Relaxed structures: Ag2Au

Biaxial strain was applied to Ag2Au in the (001) plane. Positive strain is tensile. The atoms and the rest of the lattice relaxed, so that the only stress is the imposed one.

Ag2Au (I4/mmm), relaxed in SCAN (VASP):
{"group": "I4/mmm", "cell": {"a": 2.878, "c": 12.281}, "sites": [["Ag", "4e", 0, 0, 0.3332], ["Au", "2a", 0, 0, 0]]}

Ag2Au (I4/mmm), relaxed in HSEsol+SOC (our DFT code):
{"group": "I4/mmm", "cell": {"a": 2.836, "c": 12.502}, "sites": [["Ag", "4e", 0, 0, 0.3333], ["Au", "2a", 0, 0, 0]]}

Ag2Au (I4/mmm), +1% biaxial strain in the (001) plane, relaxed in r2SCAN (our DFT code):
{"group": "I4/mmm", "cell": {"a": 2.929, "c": 12.169}, "sites": [["Ag", "4e", 0, 0, 0.333], ["Au", "2a", 0, 0, 0]]}

Ag2Au (I4/mmm), +1% biaxial strain in the (001) plane, relaxed in PBEsol (our DFT code):
{"group": "I4/mmm", "cell": {"a": 2.895, "c": 12.02}, "sites": [["Ag", "4e", 0, 0, 0.3329], ["Au", "2a", 0, 0, 0]]}

Ag2Au (I4/mmm), +1% biaxial strain in the (001) plane, relaxed in SCAN (VASP):
{"group": "I4/mmm", "cell": {"a": 2.907, "c": 12.099}, "sites": [["Ag", "4e", 0, 0, 0.3334], ["Au", "2a", 0, 0, 0]]}

Ag2Au (I4/mmm), +1% biaxial strain in the (001) plane, relaxed in HSE06 (our DFT code):
{"group": "I4/mmm", "cell": {"a": 2.919, "c": 12.486}, "sites": [["Ag", "4e", 0, 0, 0.3335], ["Au", "2a", 0, 0, 0]]}

Ag2Au (I4/mmm), +1% biaxial strain in the (001) plane, relaxed in HSEsol+SOC (our DFT code):
{"group": "I4/mmm", "cell": {"a": 2.865, "c": 12.311}, "sites": [["Ag", "4e", 0, 0, 0.3334], ["Au", "2a", 0, 0, 0]]}

Ag2Au (I4/mmm), +2% biaxial strain in the (001) plane, relaxed in r2SCAN (our DFT code):
{"group": "I4/mmm", "cell": {"a": 2.958, "c": 11.965}, "sites": [["Ag", "4e", 0, 0, 0.3331], ["Au", "2a", 0, 0, 0]]}

Ag2Au (I4/mmm), +2% biaxial strain in the (001) plane, relaxed in PBEsol (our DFT code):
{"group": "I4/mmm", "cell": {"a": 2.924, "c": 11.826}, "sites": [["Ag", "4e", 0, 0, 0.333], ["Au", "2a", 0, 0, 0]]}

Ag2Au (I4/mmm), +2% biaxial strain in the (001) plane, relaxed in SCAN (VASP):
{"group": "I4/mmm", "cell": {"a": 2.936, "c": 11.92}, "sites": [["Ag", "4e", 0, 0, 0.3335], ["Au", "2a", 0, 0, 0]]}

Ag2Au (I4/mmm), +2% biaxial strain in the (001) plane, relaxed in HSE06 (our DFT code):
{"group": "I4/mmm", "cell": {"a": 2.948, "c": 12.322}, "sites": [["Ag", "4e", 0, 0, 0.3336], ["Au", "2a", 0, 0, 0]]}

Ag2Au (I4/mmm), +2% biaxial strain in the (001) plane, relaxed in HSEsol+SOC (our DFT code):
{"group": "I4/mmm", "cell": {"a": 2.894, "c": 12.141}, "sites": [["Ag", "4e", 0, 0, 0.3335], ["Au", "2a", 0, 0, 0]]}

Ag2Au (I4/mmm), +3% biaxial strain in the (001) plane, relaxed in r2SCAN (our DFT code):
{"group": "I4/mmm", "cell": {"a": 2.987, "c": 11.776}, "sites": [["Ag", "4e", 0, 0, 0.3332], ["Au", "2a", 0, 0, 0]]}

Ag2Au (I4/mmm), +3% biaxial strain in the (001) plane, relaxed in PBEsol (our DFT code):
{"group": "I4/mmm", "cell": {"a": 2.953, "c": 11.635}, "sites": [["Ag", "4e", 0, 0, 0.3331], ["Au", "2a", 0, 0, 0]]}

Ag2Au (I4/mmm), +3% biaxial strain in the (001) plane, relaxed in SCAN (VASP):
{"group": "I4/mmm", "cell": {"a": 2.964, "c": 11.709}, "sites": [["Ag", "4e", 0, 0, 0.3344], ["Au", "2a", 0, 0, 0]]}

Ag2Au (I4/mmm), +3% biaxial strain in the (001) plane, relaxed in HSE06 (our DFT code):
{"group": "I4/mmm", "cell": {"a": 2.976, "c": 12.143}, "sites": [["Ag", "4e", 0, 0, 0.3337], ["Au", "2a", 0, 0, 0]]}

Ag2Au (I4/mmm), +3% biaxial strain in the (001) plane, relaxed in HSEsol+SOC (our DFT code):
{"group": "I4/mmm", "cell": {"a": 2.922, "c": 11.967}, "sites": [["Ag", "4e", 0, 0, 0.3335], ["Au", "2a", 0, 0, 0]]}

Ag2Au (I4/mmm), +3% biaxial strain in the (001) plane, relaxed in LDA (SIESTA):
{"group": "I4/mmm", "cell": {"a": 2.927, "c": 11.472}, "sites": [["Ag", "4e", 0, 0, 0.3326], ["Au", "2a", 0, 0, 0]]}

Ag2Au (I4/mmm), +3% biaxial strain in the (001) plane, other dimensions held, relaxed in r2SCAN (our DFT code):
{"group": "I4/mmm", "cell": {"a": 2.987, "c": 12.369}, "sites": [["Ag", "4e", 0, 0, 0.3336], ["Au", "2a", 0, 0, 0]]}

Ag2Au (I4/mmm), +3% biaxial strain in the (001) plane, other dimensions held, relaxed in PBEsol (our DFT code):
{"group": "I4/mmm", "cell": {"a": 2.953, "c": 12.217}, "sites": [["Ag", "4e", 0, 0, 0.3336], ["Au", "2a", 0, 0, 0]]}

Ag2Au (I4/mmm), +3% biaxial strain in the (001) plane, other dimensions held, relaxed in SCAN (VASP):
{"group": "I4/mmm", "cell": {"a": 2.964, "c": 12.279}, "sites": [["Ag", "4e", 0, 0, 0.3339], ["Au", "2a", 0, 0, 0]]}

Ag2Au (I4/mmm), +3% biaxial strain in the (001) plane, other dimensions held, relaxed in HSE06 (our DFT code):
{"group": "I4/mmm", "cell": {"a": 2.976, "c": 12.647}, "sites": [["Ag", "4e", 0, 0, 0.3342], ["Au", "2a", 0, 0, 0]]}

Ag2Au (I4/mmm), +3% biaxial strain in the (001) plane, other dimensions held, relaxed in HSEsol+SOC (our DFT code):
{"group": "I4/mmm", "cell": {"a": 2.922, "c": 12.497}, "sites": [["Ag", "4e", 0, 0, 0.3341], ["Au", "2a", 0, 0, 0]]}
